Crystal record: CaNdZnTaO6 (F-43m)

This crystal was modelled from SrLaZnNbO6 (F-43m) by replacing Nb by Ta, then replacing La by Nd, then replacing Sr by Ca.

The geometry is from PBE (VASP, 520 eV cutoff) under symmetry constraints. Values from the machine-learned potential SevenNet-l3i5 follow a separate relaxation.

Computing times, on virtual CPUs of a shared server
Method | k-points | One run
PBE (VASP) | 6×6×6 | 4.4 min on 1 CPU
LAK (VASP) | 6×6×6 | 32 min on 2 CPUs
SevenNet-l3i5 | n/a | under 1 s on 1 CPU
One run is the wall time to compute the 10-atom cell from scratch, at fixed geometry with those k-points, plus any analysis of its bands, orbitals and charges, which differs between methods.

A machine-learned potential finds that this structure, once disturbed, distorts and gains at least 187 meV per atom. PBE often misses the gap of magnetic compounds like this one. PBE: Without U the 4f levels lie too near the Fermi level. The spins were started parallel, and another order may lie lower.

Property | Method and value
Formation energy (eV/atom) | PBE gives −2.600, SevenNet-l3i5 gives −2.623
Spin moment per atom (μB) | PBE gives 0.30
Volume per atom (Å³) | PBE gives 12.75, SevenNet-l3i5 gives 12.82

It has no band gap in PBE.

At 0 K, SevenNet-l3i5 finds it unstable, with imaginary vibration at the zone centre (down to 257i cm⁻¹).

The crystal is cubic (F-43m). Its primitive cell in POSCAR format:
CaNdZnTaO6
1.0
0 3.9953 3.9953
3.9953 0 3.9953
3.9953 3.9953 0
O Zn Ca Ta Nd
6 1 1 1 1
Direct
0.7464 0.2536 0.2536
0.7464 0.7464 0.2536
0.7464 0.2536 0.7464
0.2536 0.7464 0.2536
0.2536 0.2536 0.7464
0.2536 0.7464 0.7464
0 0 0
0.25 0.25 0.25
0.5 0.5 0.5
0.75 0.75 0.75

Ta has 6 O at 1.97 Å; Zn has 6 O at 2.03 Å.